Crystal record: Y2Ni8SiGe (Immm)

Y2Ni8SiGe was modelled from YNi4Si (Cmmm) by replacing 50% of the Si by Ge in an ordered pattern.

Structure relaxed by r2SCAN in the program VASP. Relaxed separately: the machine-learned potential PET-OMat-S.

Computing times, on virtual CPUs of a shared Intel Xeon server
Method | k-points | One run
r2SCAN (VASP) | 7×7×7 | not given
r2SCAN (GPAW) | 7×7×7 | 28 min on 8 CPUs
PET-OMat-S | n/a | under 1 s on 1 CPU
One run is the wall time to compute the 12-atom cell from scratch, at fixed geometry with those k-points, plus any analysis of its bands, orbitals and charges, which differs between methods.

The properties listed below are for a state with no moment on Ni. The density of states is a broadened average over interpolated bands, and can be 20% or more from the value at the Fermi level itself.

data_Y2Ni8SiGe
_symmetry_space_group_name_H-M 'Immm'
_symmetry_Int_Tables_number 71
_cell_length_a 5.019
_cell_length_b 7.889
_cell_length_c 8.2
_cell_angle_alpha 90
_cell_angle_beta 90
_cell_angle_gamma 90
loop_
_atom_site_label
_atom_site_fract_x
_atom_site_fract_y
_atom_site_fract_z
Ge1 0 0 0.5
Si1 0.5 0 0
Ni1 0.2499 0 0.2446
Ni2 0 0.2517 0.3388
Y1 0 0.248 0

Method | Formation energy (eV/atom) | Volume per atom (Å³) | Bulk modulus (GPa) | Density of states within 0.4 eV of E_F (states/eV per atom)
r2SCAN | −0.551 | 13.53 | n/a | 0.62
PET-OMat-S | −0.559 | 13.80 | 147 | n/a

It has no band gap in r2SCAN, and the states at the Fermi level are mainly Ni d.

At 0 K, PET-OMat-S finds no imaginary vibration in a supercell of 24 atoms.